Relaxed structures: Zn6S5Se

In Zn6S5Se, every Zn atom was replaced by Cd or Hg. Each began in the structure of Zn6S5Se, and the atoms and the lattice relaxed within its symmetry.

Zn6S5Se (P3m1), relaxed in r2SCAN (our DFT code):
{"group": "P3m1", "cell": {"a": 3.841, "c": 18.858}, "sites": [["S", "1a", 0, 0, 0.7941], ["S", "1b", "1/3", "2/3", 0.1229], ["S", "1b", "1/3", "2/3", 0.6299], ["S", "1c", "2/3", "1/3", 0.2872], ["S", "1c", "2/3", "1/3", 0.9582], ["Se", "1a", 0, 0, 0.4572], ["Zn", "1a", 0, 0, 0.3273], ["Zn", "1a", 0, 0, 0.6702], ["Zn", "1b", "1/3", "2/3", 0.5064], ["Zn", "1b", "1/3", "2/3", 0.9989], ["Zn", "1c", "2/3", "1/3", 0.1633], ["Zn", "1c", "2/3", "1/3", 0.8344]]}

Zn6S5Se (P3m1), relaxed in OFR2 (VASP):
{"group": "P3m1", "cell": {"a": 3.822, "c": 18.765}, "sites": [["S", "1a", 0, 0, 0.794], ["S", "1b", "1/3", "2/3", 0.1229], ["S", "1b", "1/3", "2/3", 0.6299], ["S", "1c", "2/3", "1/3", 0.2872], ["S", "1c", "2/3", "1/3", 0.9582], ["Se", "1a", 0, 0, 0.457], ["Zn", "1a", 0, 0, 0.3273], ["Zn", "1a", 0, 0, 0.6702], ["Zn", "1b", "1/3", "2/3", 0.5065], ["Zn", "1b", "1/3", "2/3", 0.9989], ["Zn", "1c", "2/3", "1/3", 0.1634], ["Zn", "1c", "2/3", "1/3", 0.8343]]}

Cd6S5Se (P3m1), relaxed in r2SCAN (our DFT code):
{"group": "P3m1", "cell": {"a": 4.187, "c": 20.502}, "sites": [["Cd", "1a", 0, 0, 0.3275], ["Cd", "1a", 0, 0, 0.6699], ["Cd", "1b", "1/3", "2/3", 0.506], ["Cd", "1b", "1/3", "2/3", 0.9989], ["Cd", "1c", "2/3", "1/3", 0.163], ["Cd", "1c", "2/3", "1/3", 0.8343], ["S", "1a", 0, 0, 0.7942], ["S", "1b", "1/3", "2/3", 0.1231], ["S", "1b", "1/3", "2/3", 0.63], ["S", "1c", "2/3", "1/3", 0.2874], ["S", "1c", "2/3", "1/3", 0.9587], ["Se", "1a", 0, 0, 0.457]]}

Cd6S5Se (P3m1), relaxed in OFR2 (VASP):
{"group": "P3m1", "cell": {"a": 4.161, "c": 20.381}, "sites": [["Cd", "1a", 0, 0, 0.3275], ["Cd", "1a", 0, 0, 0.6699], ["Cd", "1b", "1/3", "2/3", 0.506], ["Cd", "1b", "1/3", "2/3", 0.9989], ["Cd", "1c", "2/3", "1/3", 0.1631], ["Cd", "1c", "2/3", "1/3", 0.8343], ["S", "1a", 0, 0, 0.7943], ["S", "1b", "1/3", "2/3", 0.1232], ["S", "1b", "1/3", "2/3", 0.63], ["S", "1c", "2/3", "1/3", 0.2874], ["S", "1c", "2/3", "1/3", 0.9587], ["Se", "1a", 0, 0, 0.4568]]}

Hg6S5Se (P3m1), relaxed in r2SCAN (our DFT code):
{"group": "P3m1", "cell": {"a": 4.22, "c": 20.704}, "sites": [["Hg", "1a", 0, 0, 0.3274], ["Hg", "1a", 0, 0, 0.6702], ["Hg", "1b", "1/3", "2/3", 0.5064], ["Hg", "1b", "1/3", "2/3", 0.9987], ["Hg", "1c", "2/3", "1/3", 0.1631], ["Hg", "1c", "2/3", "1/3", 0.8344], ["S", "1a", 0, 0, 0.7942], ["S", "1b", "1/3", "2/3", 0.1231], ["S", "1b", "1/3", "2/3", 0.6299], ["S", "1c", "2/3", "1/3", 0.2874], ["S", "1c", "2/3", "1/3", 0.9586], ["Se", "1a", 0, 0, 0.4567]]}
